Al5N4P (Imm2)

This crystal was built from B5N4As (Imm2; itself made from BN by substitution) by replacing As by P, then replacing B by Al.

How was it computed?
Structure relaxed by r2SCAN in the program VASP. Relaxed separately: PBEsol (VASP) and the machine-learned potential PET-OMat-S.

Computing times, on virtual CPUs of a shared Intel Xeon server
Method | k-points | One run
r2SCAN (VASP) | 11×11×11 | 3.3 min on 4 CPUs
PBEsol (VASP) | 11×11×11 | 5.8 min on 1 CPU
TM (VASP) | 11×11×11 | 5.3 min on 2 CPUs
PET-OMat-S | n/a | under 1 s on 1 CPU
One run is the wall time to compute the 10-atom cell from scratch, at fixed geometry with those k-points, plus any analysis of its bands, orbitals and charges, which differs between methods.

The formation energy's elemental references include orthorhombic P. The density of states is a broadened average over interpolated bands, and can be 20% or more from the value at the Fermi level itself.

Where are the atoms?
The crystal is orthorhombic (Imm2). Its primitive cell in POSCAR format:
Al5N4P
1.0
-3.2257 0 0
0 0 -4.4983
1.6128 -8.2226 -2.2492
Al N P
5 4 1
Direct
0.2006 0.8159 0.4011
0.7994 0.217 0.5989
0.3822 0.6402 0.7644
0 0.9066 0
0.6178 0.4047 0.2356
0.7064 0.0496 0.4128
0.2936 0.4624 0.5872
0.8896 0.86 0.7792
0.1104 0.6392 0.2208
0.5 0.2544 0

What is known of its stability?
At 0 K, PET-OMat-S finds no imaginary vibration in a supercell of 80 atoms.

What does the calculation predict?
Property | Method and value
Formation energy (eV/atom) | r2SCAN gives −1.310, PBEsol gives −1.166, PET-OMat-S gives −1.132
Volume per atom (Å³) | r2SCAN gives 11.93, PBEsol gives 11.93, PET-OMat-S gives 12.12
Bulk modulus (GPa) | PET-OMat-S gives 156
Density of states within 0.4 eV of E_F (states/eV per atom) | r2SCAN gives 0.04, PBEsol gives 0.08

It has no band gap in r2SCAN, and the states at the Fermi level are mainly P p. RPA@r2SCAN in the program VASP has no result, as it didn't converge within the allowed steps.